Relaxed structures: Ge5Si2C

Films of Ge5Si2C with (11-20) faces were cut to different thicknesses. Each has the bulk's composition, and bare surfaces. Indices refer to the conventional cell of the ordered crystal (P3m1). The in-plane lattice was held at the bulk's, and all atoms relaxed.

Ge5Si2C (P3m1), relaxed in PBEsol (GPAW):
{"group": "P3m1", "cell": {"a": 3.769, "c": 12.524}, "sites": [["C", "1a", 0, 0, 0.8479], ["Ge", "1a", 0, 0, 0.6864], ["Ge", "1b", "1/3", "2/3", 0.4148], ["Ge", "1b", "1/3", "2/3", 0.6081], ["Ge", "1c", "2/3", "1/3", 0.1431], ["Ge", "1c", "2/3", "1/3", 0.3388], ["Si", "1b", "1/3", "2/3", 0.0739], ["Si", "1b", "1/3", "2/3", 0.887]]}

The (11-20) surface of Ge5Si2C (P3m1), 3.8 Å film, relaxed in PBEsol (GPAW):
16
Lattice="12.5242 0 0 0 6.5286 0 0 0 14.8847" pbc="T T F"
Ge 5.058 1.184 6.036
Ge 8.386 5.716 6.1
Si 11.671 1.128 6.204
Ge 7.246 1.073 7.135
Si 1.212 1.205 7.23
Ge 10.566 5.825 7.207
C 2.02 2.836 7.447
C 2.02 6.1 7.437
Ge 3.938 6.06 7.418
Ge 3.938 2.796 7.467
Ge 10.566 2.561 7.678
Ge 7.246 4.337 7.75
Si 1.212 4.469 7.655
Si 11.671 4.392 8.68
Ge 8.386 2.452 8.784
Ge 5.058 4.449 8.849

The (11-20) surface of Ge5Si2C (P3m1), 5.7 Å film, relaxed in PBEsol (GPAW):
24
Lattice="12.5242 0 0 0 6.5286 0 0 0 16.7693" pbc="T T F"
Ge 4.771 0.644 6.03
Si 11.615 1.42 6.025
Ge 8.351 5.389 6.023
Ge 4.023 2.834 6.912
Ge 10.606 5.932 6.89
Ge 7.096 0.835 6.974
Si 1.136 1.271 7.14
C 2.125 2.9 7.584
Ge 3.898 0.181 8.385
Ge 10.978 1.989 8.385
Ge 8.416 2.461 8.385
Si 11.604 4.359 8.385
Si 1.369 4.513 8.385
Ge 5.138 4.496 8.385
Ge 7.571 4.913 8.385
C 1.87 6.453 8.385
C 2.125 2.9 9.185
Si 1.136 1.271 9.63
Ge 7.096 0.835 9.796
Ge 4.023 2.834 9.857
Ge 10.606 5.932 9.88
Ge 4.771 0.644 10.739
Si 11.615 1.42 10.744
Ge 8.351 5.389 10.747

The (11-20) surface of Ge5Si2C (P3m1), 7.5 Å film, relaxed in PBEsol (GPAW):
32
Lattice="12.5242 0 0 0 6.5286 0 0 0 18.654" pbc="T T F"
Ge 4.737 0.754 5.808
Si 11.727 1.373 6.004
Ge 8.429 5.384 6.026
Ge 7.117 0.822 6.607
Ge 10.66 5.976 6.899
Ge 3.911 2.78 6.983
Si 1.168 1.279 7.294
C 2.056 2.895 7.412
Ge 3.986 0.099 8.165
Ge 10.733 2.174 8.16
Ge 8.223 2.301 8.237
Ge 7.426 4.648 8.262
C 1.955 6.464 8.392
Ge 4.98 4.401 8.453
Si 11.612 4.423 8.452
Si 1.473 4.28 8.562
Si 1.473 1.015 10.092
Ge 4.98 1.137 10.201
Si 11.612 1.159 10.202
C 1.955 3.2 10.262
Ge 7.426 1.383 10.391
Ge 8.223 5.566 10.417
Ge 3.986 3.363 10.489
Ge 10.733 5.438 10.494
C 2.056 6.159 11.242
Si 1.168 4.543 11.36
Ge 3.911 6.045 11.671
Ge 10.66 2.712 11.755
Ge 7.117 4.086 12.047
Ge 8.429 2.12 12.628
Si 11.727 4.638 12.65
Ge 4.737 4.018 12.846

The (11-20) surface of Ge5Si2C (P3m1), 9.4 Å film, relaxed in PBEsol (GPAW):
40
Lattice="12.5242 0 0 0 6.5286 0 0 0 20.5386" pbc="T T F"
Ge 4.731 0.794 5.83
Ge 8.387 5.354 5.885
Si 11.766 1.351 6.066
Ge 7.158 0.832 6.549
Ge 10.615 5.918 6.787
Ge 3.852 2.788 6.971
Si 1.135 1.277 7.462
C 2.045 2.861 7.577
Ge 7.498 4.589 8.133
Ge 3.976 0.122 8.185
Ge 8.277 2.232 8.228
Ge 5.049 4.471 8.239
Ge 10.836 2.035 8.273
Si 11.566 4.346 8.303
C 1.958 6.339 8.341
Si 1.406 4.377 8.464
Si 11.825 0.965 10.269
Ge 4.679 1.301 10.269
Ge 7.205 1.329 10.269
Ge 3.914 3.703 10.269
C 1.95 4.406 10.269
Ge 10.645 5.424 10.269
Ge 8.178 5.594 10.269
Si 1.577 6.3 10.269
Si 1.406 4.377 12.075
Si 11.566 4.346 12.235
C 1.958 6.339 12.197
Ge 10.836 2.035 12.265
Ge 8.277 2.232 12.311
Ge 5.049 4.471 12.3
Ge 3.976 0.122 12.354
Ge 7.498 4.589 12.406
C 2.045 2.861 12.962
Si 1.135 1.277 13.076
Ge 3.852 2.788 13.567
Ge 10.615 5.918 13.752
Ge 7.158 0.832 13.99
Si 11.766 1.351 14.473
Ge 4.731 0.794 14.709
Ge 8.387 5.354 14.653
